Crystal record: Sb2AsPO8 (C2)

This crystal was built from Au2AsPO8 (C2; itself made from AuPO4 by substitution) by replacing Au by Sb.

The geometry is from PBE (VASP, 520 eV cutoff) under symmetry constraints. Single-point runs followed with the hybrid PBE0@PBE (GPAW) and r2SCAN (VASP).

Computing times, on virtual CPUs of a shared server
Method | k-points | One run
PBE (VASP) | 5×5×3 | not given
r2SCAN (VASP) | 5×5×3 | not given
PBE0@PBE (GPAW) | 3×3×2 | 3 min on 4 CPUs
One run is the wall time to compute the 12-atom cell from scratch, at fixed geometry with those k-points, plus any analysis of its bands, orbitals and charges, which differs between methods.

An atom moved by 0.8 Å as the cell relaxed, so its bonds may not be those that it was built with. The PBE0@PBE k-mesh misses a band edge, which was reached by a step of 0.16 eV along the PBE bands. The formation energy's elemental references include orthorhombic P.

Property | Method and value
Band gap (eV) | PBE gives 3.32, PBE0@PBE gives 5.44, r2SCAN gives 3.76
Formation energy (eV/atom) | PBE gives −1.538
Volume per atom (Å³) | PBE gives 16.36

In PBE the gap is indirect; the valence edge is mainly O p; the conduction edge is mainly O p and Sb p. Local-orbital LDA in the program SIESTA has no result, as it relaxes the parent to another structure. The machine-learned potential SevenNet-0+D3(BJ) has no result, as it relaxes the parent to another structure.

The crystal is monoclinic (C2). Its primitive cell in POSCAR format:
Sb2AsPO8
1.0
1.3411 -4.8195 0.0885
4.9979 -0.2157 0.0885
-0.765 0.6077 8.229
O P As Sb
8 1 1 2
Direct
0.8297 0.2124 0.8351
0.7876 0.1703 0.1649
0.1582 0.7269 0.6385
0.2731 0.8418 0.3615
0.9835 0.6762 0.9488
0.3238 0.0165 0.0512
0.0715 0.2377 0.5579
0.7623 0.9285 0.4421
0.0651 0.9349 0.5
0.98 0.02 0
0.4326 0.1675 0.2837
0.8325 0.5674 0.7163